Relaxed structures: GeO2

One point defect at a time was put into GeO2: O vacancy; Ge vacancy; O interstitial. The perfect cell has 48 atoms. Its lattice was held, and the atoms relaxed.

A neutral O vacancy in GeO2 (P42/mnm), 48-atom cell, relaxed in r2SCAN:
{"group": "Fmm2", "cell": {"a": 11.481, "b": 12.475, "c": 12.475}, "sites": [["Ge", "4a", 0, 0, 0.5133], ["Ge", "4a", 0, 0, 0.9968], ["Ge", "8b", 0.25, 0.25, 0.2499], ["Ge", "8c", 0, 0.248, 0.7496], ["Ge", "8d", 0.1159, 0, 0.2533], ["Ge", "8d", 0.1289, 0, 0.7525], ["Ge", "8d", 0.25, 0, 0.5011], ["Ge", "16e", 0.1248, 0.2485, 0.9993], ["O", "4a", 0, 0, 0.1445], ["O", "4a", 0, 0, 0.6575], ["O", "4a", 0, 0, 0.847], ["O", "8b", 0.25, 0.25, 0.0964], ["O", "8b", 0.25, 0.25, 0.4027], ["O", "8c", 0, 0.2485, 0.9026], ["O", "8c", 0, 0.2492, 0.5965], ["O", "8d", 0.2474, 0, 0.1541], ["O", "8d", 0.2476, 0, 0.3485], ["O", "16e", 0.1224, 0.0963, 0.4978], ["O", "16e", 0.1236, 0.1548, 0.2504], ["O", "16e", 0.1257, 0.1518, 0.7496], ["O", "16e", 0.1262, 0.0974, 0.9978]]}

A neutral O vacancy in GeO2 (P42/mnm), 48-atom cell, relaxed in r2SCAN+D3(BJ):
{"group": "Fmm2", "cell": {"a": 11.467, "b": 12.439, "c": 12.439}, "sites": [["Ge", "4a", 0, 0, 0.5121], ["Ge", "4a", 0, 0, 0.997], ["Ge", "8b", 0.25, 0.25, 0.2499], ["Ge", "8c", 0, 0.2481, 0.7496], ["Ge", "8d", 0.1158, 0, 0.2539], ["Ge", "8d", 0.1288, 0, 0.7522], ["Ge", "8d", 0.2499, 0, 0.0013], ["Ge", "16e", 0.1248, 0.2486, 0.9993], ["O", "4a", 0, 0, 0.145], ["O", "4a", 0, 0, 0.6569], ["O", "4a", 0, 0, 0.847], ["O", "8b", 0.25, 0.25, 0.0965], ["O", "8b", 0.25, 0.25, 0.4026], ["O", "8c", 0, 0.2486, 0.9025], ["O", "8c", 0, 0.2492, 0.5966], ["O", "8d", 0.2474, 0, 0.154], ["O", "8d", 0.2478, 0, 0.3486], ["O", "16e", 0.1225, 0.0965, 0.4977], ["O", "16e", 0.1236, 0.1546, 0.2504], ["O", "16e", 0.1257, 0.1518, 0.7496], ["O", "16e", 0.1261, 0.0975, 0.9979]]}

A neutral Ge vacancy in GeO2 (P42/mnm), 48-atom cell, spin-polarized, relaxed in r2SCAN:
{"group": "Fmmm", "cell": {"a": 11.481, "b": 12.475, "c": 12.475}, "sites": [["Ge", "4a", 0, 0, 0], ["Ge", "8c", 0, 0.25, 0.25], ["Ge", "8f", 0.25, 0.25, 0.25], ["Ge", "8g", 0.2457, 0, 0.5], ["Ge", "16n", 0.124, 0, 0.2484], ["Ge", "16o", 0.1244, 0.2499, 0.5], ["O", "8h", 0, 0.151, 0], ["O", "8h", 0, 0.1538, 0.5], ["O", "16k", 0.25, 0.0979, 0.25], ["O", "16m", 0, 0.0975, 0.2486], ["O", "16n", 0.1254, 0, 0.0969], ["O", "16n", 0.1324, 0, 0.397], ["O", "16o", 0.2496, 0.1533, 0.5], ["O", "32p", 0.1248, 0.2497, 0.347]]}

A neutral Ge vacancy in GeO2 (P42/mnm), 48-atom cell, spin-polarized, relaxed in r2SCAN+D3(BJ):
{"group": "Fmmm", "cell": {"a": 11.467, "b": 12.439, "c": 12.439}, "sites": [["Ge", "4a", 0, 0, 0], ["Ge", "8c", 0, 0.25, 0.25], ["Ge", "8f", 0.25, 0.25, 0.25], ["Ge", "8g", 0.2456, 0, 0.5], ["Ge", "16n", 0.1242, 0, 0.2486], ["Ge", "16o", 0.1244, 0.2499, 0], ["O", "8h", 0, 0.1511, 0], ["O", "8h", 0, 0.153, 0.5], ["O", "16k", 0.25, 0.0982, 0.25], ["O", "16m", 0, 0.0976, 0.2487], ["O", "16n", 0.1255, 0, 0.0969], ["O", "16n", 0.1313, 0, 0.3973], ["O", "16o", 0.2493, 0.1532, 0.5], ["O", "32p", 0.1247, 0.2497, 0.3472]]}

A neutral O interstitial in GeO2 (P42/mnm), 48-atom cell, relaxed in r2SCAN:
49
Lattice="-4.4106 -4.4106 -5.7403 4.4106 -4.4106 -5.7403 4.4106 -4.4106 5.7403" pbc="T T T"
O 0.861 -9.672 -10.044
O -0.863 -7.947 -10.044
Ge -0.007 -8.81 -8.619
O 1.23 -7.362 -8.61
Ge 2.111 -6.491 -7.15
O 3.071 -10.164 -5.758
O 1.341 -7.472 -5.76
O -1.352 -5.777 -5.764
O 2.973 -5.635 -5.692
Ge 4.402 -4.406 -5.735
O 0.86 -5.3 -4.386
O -0.864 -3.577 -4.367
O 5.274 -9.682 -4.28
O 3.544 -7.974 -4.278
Ge 2.221 -6.639 -4.314
O -1.272 -5.971 -2.965
Ge 0.088 -4.529 -2.985
O 3.041 -10.182 -2.875
Ge 4.372 -8.809 -2.873
O 1.327 -7.461 -2.879
O 5.727 -7.499 -2.879
O 3.031 -5.749 -2.878
O 1.316 -3.085 -2.88
O -1.282 -4.081 -1.959
O 3.51 -7.958 -1.456
Ge 6.626 -6.63 -1.471
O 5.253 -5.294 -1.463
O 5.217 -9.63 -1.439
Ge 2.191 -6.61 -1.436
O 0.856 -5.246 -1.433
O 3.538 -3.58 -1.439
Ge 2.196 -2.222 -1.442
O -0.71 -3.147 -1.045
Ge 4.359 -8.789 -0.035
O 1.322 -7.46 -0.004
O 5.755 -7.465 -0.024
O 3.052 -5.782 0
Ge 4.41 -4.442 -0.016
O 1.403 -3.106 0.018
Ge 0.047 -4.454 0.061
Ge 2.207 -6.652 1.446
Ge 6.61 -6.626 1.418
O 5.28 -5.284 1.427
O 3.555 -3.629 1.411
Ge 2.208 -2.26 1.412
O 3.06 -5.791 2.884
Ge 4.413 -4.426 2.864
O 5.265 -5.276 4.311
O 3.549 -3.581 4.3

A neutral O interstitial in GeO2 (P42/mnm), 48-atom cell, relaxed in PBEsol:
49
Lattice="-4.4281 -4.4281 -5.7683 4.4281 -4.4281 -5.7683 4.4281 -4.4281 5.7683" pbc="T T T"
O 0.865 -9.708 -10.092
O -0.863 -7.979 -10.093
Ge -0.007 -8.845 -8.66
O 1.235 -7.385 -8.648
Ge 2.118 -6.514 -7.184
O 3.082 -10.207 -5.786
O 1.346 -7.5 -5.787
O -1.359 -5.801 -5.791
Ge 4.421 -4.424 -5.762
Ge 4.473 -8.902 -5.708
O 2.984 -5.658 -5.72
O 0.863 -5.321 -4.412
O -0.864 -3.592 -4.384
O 5.295 -9.719 -4.3
O 3.558 -8.009 -4.301
Ge 2.23 -6.667 -4.335
O -1.273 -6.001 -2.978
Ge 0.093 -4.548 -2.999
O 3.053 -10.224 -2.889
Ge 4.388 -8.843 -2.888
O 1.332 -7.486 -2.892
O 5.748 -7.526 -2.894
O 3.041 -5.772 -2.893
O 1.324 -3.094 -2.893
O -1.289 -4.113 -1.967
O 3.523 -7.991 -1.464
Ge 6.653 -6.656 -1.478
O 5.271 -5.315 -1.47
O 5.235 -9.665 -1.445
Ge 2.2 -6.635 -1.442
O 0.863 -5.265 -1.439
O 3.553 -3.596 -1.446
Ge 2.205 -2.23 -1.45
O -0.714 -3.161 -1.061
Ge 4.374 -8.821 -0.035
O 1.329 -7.487 -0.002
O 5.78 -7.493 -0.024
O 3.065 -5.807 0.001
Ge 4.428 -4.46 -0.015
O 1.406 -3.117 0.015
Ge 6.636 -6.652 1.425
O 5.301 -5.302 1.434
O 3.567 -3.646 1.417
Ge 2.214 -2.269 1.419
Ge 2.217 -6.678 1.455
O 3.072 -5.814 2.898
Ge 4.431 -4.442 2.878
O 5.286 -5.294 4.331
O 3.564 -3.598 4.322

A neutral O interstitial in GeO2 (P42/mnm), 48-atom cell, relaxed in r2SCAN+D3(BJ):
49
Lattice="-4.3978 -4.3978 -5.7333 4.3978 -4.3978 -5.7333 4.3978 -4.3978 5.7333" pbc="T T T"
O 0.86 -9.646 -10.032
O -0.862 -7.923 -10.033
Ge -0.007 -8.785 -8.608
O 1.223 -7.341 -8.6
Ge 2.106 -6.475 -7.143
O 3.063 -10.133 -5.75
O 1.338 -7.453 -5.755
O -1.346 -5.759 -5.757
O 2.963 -5.615 -5.685
Ge 4.389 -4.394 -5.728
O 0.857 -5.287 -4.381
O -0.864 -3.567 -4.361
O 5.261 -9.655 -4.275
O 3.534 -7.95 -4.273
Ge 2.214 -6.619 -4.309
O -1.266 -5.951 -2.96
Ge 0.084 -4.517 -2.981
O 3.033 -10.152 -2.871
Ge 4.359 -8.784 -2.869
O 5.711 -7.478 -2.876
O 1.322 -7.44 -2.876
O 3.023 -5.731 -2.875
O 1.31 -3.078 -2.876
O -1.282 -4.064 -1.953
O 3.499 -7.934 -1.454
Ge 6.607 -6.611 -1.468
O 5.238 -5.281 -1.462
O 5.203 -9.604 -1.438
Ge 2.184 -6.591 -1.435
O 0.853 -5.233 -1.432
O 3.527 -3.569 -1.438
Ge 2.19 -2.217 -1.441
O -0.701 -3.133 -1.042
Ge 4.347 -8.764 -0.035
O 1.317 -7.439 -0.004
O 5.737 -7.445 -0.024
O 3.044 -5.764 0
Ge 4.397 -4.43 -0.016
O 1.401 -3.1 0.019
Ge 0.048 -4.442 0.061
Ge 2.2 -6.633 1.444
Ge 6.59 -6.607 1.417
O 5.265 -5.27 1.425
O 3.544 -3.617 1.409
Ge 2.202 -2.252 1.41
O 3.053 -5.775 2.88
Ge 4.401 -4.413 2.861
O 5.251 -5.262 4.306
O 3.538 -3.569 4.294
